Relaxed structures: Ta3Mo5

In Ta3Mo5, a fraction x of the Mo atoms was replaced by Nb. Every composition used one cell of 8 atoms with 5 of these sites, and the atoms and the lattice relaxed.

Ta3Mo5 (Im-3m), relaxed in r2SCAN (our DFT code):
{"group": "Im-3m", "cell": {"a": 6.4}, "sites": [["Mo", "2a", 0, 0, 0], ["Mo", "8c", 0.25, 0.25, 0.25], ["Ta", "6b", 0, 0, 0.5]]}

Ta3Mo5 (Im-3m), relaxed in PBEsol (our DFT code):
{"group": "Im-3m", "cell": {"a": 6.357}, "sites": [["Mo", "2a", 0, 0, 0], ["Mo", "8c", 0.25, 0.25, 0.25], ["Ta", "6b", 0, 0, 0.5]]}

Ta3Mo5 (Im-3m), relaxed in SOGGA (VASP):
{"group": "Im-3m", "cell": {"a": 6.347}, "sites": [["Mo", "2a", 0, 0, 0], ["Mo", "8c", 0.25, 0.25, 0.25], ["Ta", "6b", 0, 0, 0.5]]}

Ta3Mo5 (Im-3m), relaxed in r2SCAN+SOC (our DFT code):
{"group": "Im-3m", "cell": {"a": 6.399}, "sites": [["Mo", "2a", 0, 0, 0], ["Mo", "8c", 0.25, 0.25, 0.25], ["Ta", "6b", 0, 0, 0.5]]}

Ta3Mo5 (Im-3m), relaxed in HSE06 (our DFT code):
{"group": "Im-3m", "cell": {"a": 6.375}, "sites": [["Mo", "2a", 0, 0, 0], ["Mo", "8c", 0.25, 0.25, 0.25], ["Ta", "6b", 0, 0, 0.5]]}

Ta3Mo5 (Im-3m), relaxed in HSE12+SOC (our DFT code):
{"group": "Im-3m", "cell": {"a": 6.374}, "sites": [["Mo", "2a", 0, 0, 0], ["Mo", "8c", 0.25, 0.25, 0.25], ["Ta", "6b", 0, 0, 0.5]]}

Ta3NbMo4 (Im-3m), relaxed in PBEsol (our DFT code):
{"group": "Im-3m", "cell": {"a": 6.389}, "sites": [["Mo", "8c", 0.25, 0.25, 0.25], ["Nb", "2a", 0, 0, 0], ["Ta", "6b", 0, 0, 0.5]]}

Ta3NbMo4 (Im-3m), relaxed in HSE06 (our DFT code):
{"group": "Im-3m", "cell": {"a": 6.41}, "sites": [["Mo", "8c", 0.25, 0.25, 0.25], ["Nb", "2a", 0, 0, 0], ["Ta", "6b", 0, 0, 0.5]]}

Ta3NbMo4 (Im-3m), relaxed in HSE12+SOC (our DFT code):
{"group": "Im-3m", "cell": {"a": 6.41}, "sites": [["Mo", "8c", 0.25, 0.25, 0.25], ["Nb", "2a", 0, 0, 0], ["Ta", "6b", 0, 0, 0.5]]}

Ta3Nb3Mo2 (R-3m), relaxed in PBEsol (our DFT code):
{"group": "R-3m", "cell": {"a": 9.094, "c": 5.668}, "sites": [["Mo", "3a", 0, 0, 0], ["Mo", "3b", 0, 0, 0.5], ["Nb", "9d", 0, 0.5, 0.5], ["Ta", "9e", 0, 0.5, 0]]}

Ta3Nb3Mo2 (R-3m), relaxed in SOGGA (VASP):
{"group": "R-3m", "cell": {"a": 9.087, "c": 5.639}, "sites": [["Mo", "3a", 0, 0, 0], ["Mo", "3b", 0, 0, 0.5], ["Nb", "9d", 0, 0.5, 0.5], ["Ta", "9e", 0, 0.5, 0]]}

Ta3Nb3Mo2 (R-3m), relaxed in r2SCAN+SOC (our DFT code):
{"group": "R-3m", "cell": {"a": 9.137, "c": 5.748}, "sites": [["Mo", "3a", 0, 0, 0], ["Mo", "3b", 0, 0, 0.5], ["Nb", "9d", 0, 0.5, 0.5], ["Ta", "9e", 0, 0.5, 0]]}

Ta3Nb3Mo2 (R-3m), relaxed in HSE06 (our DFT code):
{"group": "R-3m", "cell": {"a": 9.082, "c": 5.777}, "sites": [["Mo", "3a", 0, 0, 0], ["Mo", "3b", 0, 0, 0.5], ["Nb", "9d", 0, 0.5, 0.5], ["Ta", "9e", 0, 0.5, 0]]}

Ta3Nb3Mo2 (R-3m), relaxed in HSE12+SOC (our DFT code):
{"group": "R-3m", "cell": {"a": 9.053, "c": 5.821}, "sites": [["Mo", "3a", 0, 0, 0], ["Mo", "3b", 0, 0, 0.5], ["Nb", "9d", 0, 0.5, 0.5], ["Ta", "9e", 0, 0.5, 0]]}

Ta3Nb4Mo (Im-3m), relaxed in PBEsol (our DFT code):
{"group": "Im-3m", "cell": {"a": 6.512}, "sites": [["Mo", "2a", 0, 0, 0], ["Nb", "8c", 0.25, 0.25, 0.25], ["Ta", "6b", 0, 0, 0.5]]}

Ta3Nb4Mo (Im-3m), relaxed in HSE06 (our DFT code):
{"group": "Im-3m", "cell": {"a": 6.554}, "sites": [["Mo", "2a", 0, 0, 0], ["Nb", "8c", 0.25, 0.25, 0.25], ["Ta", "6b", 0, 0, 0.5]]}

Ta3Nb4Mo (Im-3m), relaxed in HSE12+SOC (our DFT code):
{"group": "Im-3m", "cell": {"a": 6.554}, "sites": [["Mo", "2a", 0, 0, 0], ["Nb", "8c", 0.25, 0.25, 0.25], ["Ta", "6b", 0, 0, 0.5]]}

Ta3Nb5 (Im-3m), relaxed in PBEsol (our DFT code):
{"group": "Im-3m", "cell": {"a": 6.553}, "sites": [["Nb", "2a", 0, 0, 0], ["Nb", "8c", 0.25, 0.25, 0.25], ["Ta", "6b", 0, 0, 0.5]]}

Ta3Nb5 (Im-3m), relaxed in SOGGA (VASP):
{"group": "Im-3m", "cell": {"a": 6.537}, "sites": [["Nb", "2a", 0, 0, 0], ["Nb", "8c", 0.25, 0.25, 0.25], ["Ta", "6b", 0, 0, 0.5]]}

Ta3Nb5 (Im-3m), relaxed in r2SCAN+SOC (our DFT code):
{"group": "Im-3m", "cell": {"a": 6.609}, "sites": [["Nb", "2a", 0, 0, 0], ["Nb", "8c", 0.25, 0.25, 0.25], ["Ta", "6b", 0, 0, 0.5]]}

Ta3Nb5 (Im-3m), relaxed in HSE06 (our DFT code):
{"group": "Im-3m", "cell": {"a": 6.601}, "sites": [["Nb", "2a", 0, 0, 0], ["Nb", "8c", 0.25, 0.25, 0.25], ["Ta", "6b", 0, 0, 0.5]]}

Ta3Nb5 (Im-3m), relaxed in HSE12+SOC (our DFT code):
{"group": "Im-3m", "cell": {"a": 6.599}, "sites": [["Nb", "2a", 0, 0, 0], ["Nb", "8c", 0.25, 0.25, 0.25], ["Ta", "6b", 0, 0, 0.5]]}
